Crystal record: CsMnSe2O8 (C2)

The starting structure is that of CsFeSe2O8 (P321), with Fe replaced by Mn.

VASP relaxed the atoms and the lattice in PBE+U, with PBE PAW potentials (O, Mn_pv, Se, Cs_sv), a 520 eV cutoff, Gaussian smearing of 0.05 eV, U = 3.9 eV on Mn d and 4×3×3 k-points along the computed cell's own vectors. r2SCAN was run once at that geometry, with no U, from the same starting spins. The spins are collinear and spin–orbit coupling is left out, so no moment has an orbital part. An atom's moment is the part within a sphere round it, so the atoms' moments needn't add up to the cell's. In a test, such moments on V to Ni lay typically 0.2 to 0.4 μB from measured ordered moments. In a test, a search of spin orders like the one below ended with antiparallel spins for three in four known antiferromagnets, and with parallel ones for seven in eight ferromagnets.

Computing times, on virtual CPUs of a shared Intel Xeon server
Method | k-points | Work | Runs | Total CPU time
PBE+U (VASP) | 4×3×3 | 1 cell of 24 atoms, relaxed | 26 | 8.6 h
r2SCAN (VASP) | 4×3×3 | 1 cell of 24 atoms, fixed geometry | 1 | 74 min
A total includes any relaxation, mostly from another method's geometry, and further runs for band edges, spin states, other properties or references, whose cells and meshes can differ.

A machine-learned potential finds that the relaxed structure, once disturbed, distorts and gains about 45 meV per atom or more. The PBE+U formation energy is against the pure elements, each relaxed by the same method but with no U on Mn. It includes the fitted corrections of Wang et al. (2021) that the Materials Project uses: −0.687 eV for each O and −1.668 eV for each Mn. In a test on known compounds, such values lay typically 0.05 eV per atom from measured enthalpies, and over 0.18 in one case of ten. It doesn't show whether the crystal is stable against other compounds.

The crystal is monoclinic (C2). Its 24-atom cell in extended XYZ format, in Å:
24
Lattice="-5.419 0 0 0 0.1319 -9.0611 0 -9.2219 0.1387" pbc="T T T"
O -0.264 -7.903 -7.396
O -3.945 -5.873 -7.941
O -3.952 -8.375 -0.973
O -1.242 -5.326 -7.881
O -2.974 -5.798 -1.457
O -1.235 -7.828 -0.912
O -5.353 -5.998 -5.593
O -2.644 -7.703 -3.26
O -2.974 -3.292 -7.465
O -1.235 -1.262 -8.01
O -1.242 -3.764 -1.042
O -3.952 -0.716 -7.95
O -0.264 -1.187 -1.527
O -3.945 -3.217 -0.981
O -2.644 -1.387 -5.662
O -5.353 -3.092 -3.329
Mn -0.125 0 0
Mn -2.835 -4.611 0.069
Se -0.004 -6.206 -7.228
Se -2.714 -7.495 -1.625
Se -2.714 -1.595 -7.297
Se -0.004 -2.885 -1.695
Cs -5.353 0.066 -4.531
Cs -2.643 -4.545 -4.461

Spin moments in μB, in the same order of atoms:
PBE+U: −0.06 0.00 0.00 0.00 0.06 0.00 −0.02 0.02 0.06 0.00 0.00 0.00 −0.06 0.00 0.02 −0.02 3.94 −3.94 −0.01 0.01 0.01 −0.01 0.00 0.00
r2SCAN: −0.04 −0.02 0.01 −0.01 0.04 0.02 −0.03 0.03 0.04 0.02 −0.01 0.01 −0.04 −0.02 0.03 −0.03 3.79 −3.79 −0.01 0.01 0.01 −0.01 0.00 0.00

Property | Method and value
Net spin moment of the 24-atom cell | PBE+U gives 0.00 μB, r2SCAN gives 0.00 μB
Formation energy | PBE+U gives −1.495 eV/atom
Volume | PBE+U gives 18.86 Å³ per atom

In PBE+U the state given has antiparallel spins that cancel, and a gap at the computed k-points. Its spins started with sizes of 5 μB on Mn. The cell was doubled to hold this order. The crystal was first relaxed from a start with parallel spins, and two other patterns of signs were then tried at that geometry. The lower lay 33 meV per atom of Mn below the first state, so it was relaxed in its turn and is the one given. The first had parallel spins, with a net moment of 8.00 μB for this cell. An order that wasn't tried may lie lower. The relaxation kept the symmetry of the atoms and their starting spins. Any distortions of under 0.02 Å were then averaged out. The crystal started in the space group P321 and ended in C2. That change may belong to this one state at 0 K, and need not be seen in a sample.